Relaxed structures: Hg2NBr

In Hg2NBr, every Br atom was replaced by Cl or I. Each began in the structure of Hg2NBr, and the atoms and the lattice relaxed within its symmetry.

Hg2NBr (P63/mmc), relaxed in HSE06:
{"group": "P6_3/mmc", "cell": {"a": 6.672, "c": 11.296}, "sites": [["Br", "2a", 0, 0, 0], ["Br", "2d", "1/3", "2/3", 0.75], ["Hg", "2c", "1/3", "2/3", 0.25], ["Hg", "6g", 0, 0.5, 0], ["N", "4f", "1/3", "2/3", 0.0691]]}

Hg2NBr (P63/mmc), relaxed in PBEsol:
{"group": "P6_3/mmc", "cell": {"a": 6.615, "c": 11.244}, "sites": [["Br", "2a", 0, 0, 0], ["Br", "2d", "1/3", "2/3", 0.75], ["Hg", "2c", "1/3", "2/3", 0.25], ["Hg", "6g", 0, 0.5, 0], ["N", "4f", "1/3", "2/3", 0.0695]]}

Hg2NCl (P63/mmc), relaxed in PBEsol:
{"group": "P6_3/mmc", "cell": {"a": 6.55, "c": 11.199}, "sites": [["Cl", "2a", 0, 0, 0], ["Cl", "2d", "1/3", "2/3", 0.75], ["Hg", "2c", "1/3", "2/3", 0.25], ["Hg", "6g", 0, 0.5, 0], ["N", "4f", "1/3", "2/3", 0.0697]]}

Hg2NCl (P63/mmc), relaxed in r2SCAN:
{"group": "P6_3/mmc", "cell": {"a": 6.601, "c": 11.247}, "sites": [["Cl", "2a", 0, 0, 0], ["Cl", "2d", "1/3", "2/3", 0.75], ["Hg", "2c", "1/3", "2/3", 0.25], ["Hg", "6g", 0, 0.5, 0], ["N", "4f", "1/3", "2/3", 0.0693]]}

Hg2NI (P63/mmc), relaxed in PBEsol:
{"group": "P6_3/mmc", "cell": {"a": 6.732, "c": 11.343}, "sites": [["Hg", "2c", "1/3", "2/3", 0.25], ["Hg", "6g", 0, 0.5, 0], ["I", "2a", 0, 0, 0], ["I", "2d", "1/3", "2/3", 0.75], ["N", "4f", "1/3", "2/3", 0.0693]]}

Hg2NI (P63/mmc), relaxed in r2SCAN:
{"group": "P6_3/mmc", "cell": {"a": 6.799, "c": 11.424}, "sites": [["Hg", "2c", "1/3", "2/3", 0.25], ["Hg", "6g", 0, 0.5, 0], ["I", "2a", 0, 0, 0], ["I", "2d", "1/3", "2/3", 0.75], ["N", "4f", "1/3", "2/3", 0.069]]}

Hg2NI (P63/mmc), held on the lattice of Hg2NBr, relaxed in HSE06:
{"group": "P6_3/mmc", "cell": {"a": 6.672, "c": 11.296}, "sites": [["Hg", "2c", "1/3", "2/3", 0.25], ["Hg", "6g", 0, 0.5, 0], ["I", "2a", 0, 0, 0], ["I", "2d", "1/3", "2/3", 0.75], ["N", "4f", "1/3", "2/3", 0.0699]]}

Hg2NI (P63/mmc), held on the lattice of Hg2NBr, relaxed in PBEsol:
{"group": "P6_3/mmc", "cell": {"a": 6.615, "c": 11.244}, "sites": [["Hg", "2c", "1/3", "2/3", 0.25], ["Hg", "6g", 0, 0.5, 0], ["I", "2a", 0, 0, 0], ["I", "2d", "1/3", "2/3", 0.75], ["N", "4f", "1/3", "2/3", 0.0702]]}

Hg2NI (P63/mmc), held on the lattice of Hg2NBr, relaxed in r2SCAN:
{"group": "P6_3/mmc", "cell": {"a": 6.672, "c": 11.304}, "sites": [["Hg", "2c", "1/3", "2/3", 0.25], ["Hg", "6g", 0, 0.5, 0], ["I", "2a", 0, 0, 0], ["I", "2d", "1/3", "2/3", 0.75], ["N", "4f", "1/3", "2/3", 0.0698]]}
